Relaxed structures: Cd2Ga2Sn3

The Ga and Cd atoms of Cd2Ga2Sn3 were arranged in different patterns on the sites that they share. All patterns used one cell of 14 atoms with 8 of these sites, and the atoms and the lattice relaxed.

Cd2Ga2Sn3 (P-1), P-1 order with 50% unlike pairs, relaxed in r2SCAN:
{"group": "P-1", "cell": {"a": 4.145, "b": 6.952, "c": 7.074, "alpha": 62.71, "beta": 73.12, "gamma": 73.05}, "sites": [["Cd", "2i", 0.3527, 0.3747, 0.9221], ["Ga", "2i", 0.3739, 0.933, 0.3284], ["Sn", "1a", 0, 0, 0], ["Sn", "2i", 0.1299, 0.3331, 0.3993]]}

Cd2Ga2Sn3 (P-1), P-1 order with 50% unlike pairs, relaxed in PBEsol:
{"group": "P-1", "cell": {"a": 4.13, "b": 6.873, "c": 7.003, "alpha": 62.77, "beta": 73.05, "gamma": 72.97}, "sites": [["Cd", "2i", 0.3529, 0.3742, 0.9225], ["Ga", "2i", 0.3738, 0.9312, 0.3309], ["Sn", "1a", 0, 0, 0], ["Sn", "2i", 0.1292, 0.338, 0.3954]]}

Cd2Ga2Sn3 (P1), relaxed in r2SCAN:
14
Lattice="-1.7129 -2.5511 -6.1737 2.3414 -6.693 0.2331 -8.0972 0.0542 0.023" pbc="T T T"
Sn -3.461 -8.964 -5.772
Sn 0.588 -8.991 -5.783
Cd -3.806 -4.656 -5.685
Cd -7.854 -4.629 -5.673
Sn -1.825 -5.992 -3.851
Ga -7.75 -2.164 -3.885
Ga -3.701 -2.191 -3.897
Sn -5.874 -5.965 -3.84
Sn -1.575 -3.47 -2.23
Sn -5.624 -3.443 -2.219
Cd -3.805 -7.1 -1.879
Cd 0.243 -7.127 -1.89
Ga 0.348 -4.468 -0.391
Ga -3.7 -4.441 -0.38

Cd2Ga2Sn3 (P1), relaxed in PBEsol:
14
Lattice="-1.6824 -2.4928 -6.1224 2.3265 -6.631 0.2614 -8.0144 0.0649 0.0348" pbc="T T T"
Sn -7.389 -8.803 -5.666
Sn -3.381 -8.836 -5.683
Cd -3.759 -4.569 -5.625
Cd -7.766 -4.537 -5.608
Sn -5.834 -5.889 -3.785
Sn -1.827 -5.922 -3.803
Ga -3.639 -2.162 -3.838
Ga -7.646 -2.13 -3.821
Sn -5.564 -3.389 -2.181
Sn -1.556 -3.421 -2.199
Cd -3.76 -7.011 -1.82
Cd 0.247 -7.044 -1.838
Ga -3.64 -4.378 -0.371
Ga 0.367 -4.41 -0.388

Cd2Ga2Sn3 (C2/c), P-1 order with 75% unlike pairs, relaxed in PBEsol:
{"group": "C2/c", "cell": {"a": 8.434, "b": 10.948, "c": 8.277, "beta": 120.27}, "sites": [["Cd", "8f", 0.2428, 0.1426, 0.6064], ["Ga", "8f", 0.1888, 0.1347, 0.1176], ["Sn", "4e", 0, 0.0182, 0.75], ["Sn", "8f", 0.0226, 0.3666, 0.9747]]}

Cd2Ga2Sn3 (P-1), relaxed in r2SCAN:
{"group": "P-1", "cell": {"a": 4.145, "b": 6.95, "c": 7.073, "alpha": 62.7, "beta": 73.13, "gamma": 73.09}, "sites": [["Cd", "2i", 0.1471, 0.6254, 0.0778], ["Ga", "2i", 0.126, 0.0668, 0.6716], ["Sn", "1d", 0.5, 0, 0], ["Sn", "2i", 0.3704, 0.6668, 0.6007]]}

Cd2Ga2Sn3 (P-1), relaxed in PBEsol:
{"group": "P-1", "cell": {"a": 4.129, "b": 6.87, "c": 7.003, "alpha": 62.82, "beta": 73.1, "gamma": 73.02}, "sites": [["Cd", "2i", 0.1468, 0.6258, 0.0774], ["Ga", "2i", 0.1255, 0.0689, 0.6691], ["Sn", "1d", 0.5, 0, 0], ["Sn", "2i", 0.3716, 0.662, 0.6047]]}
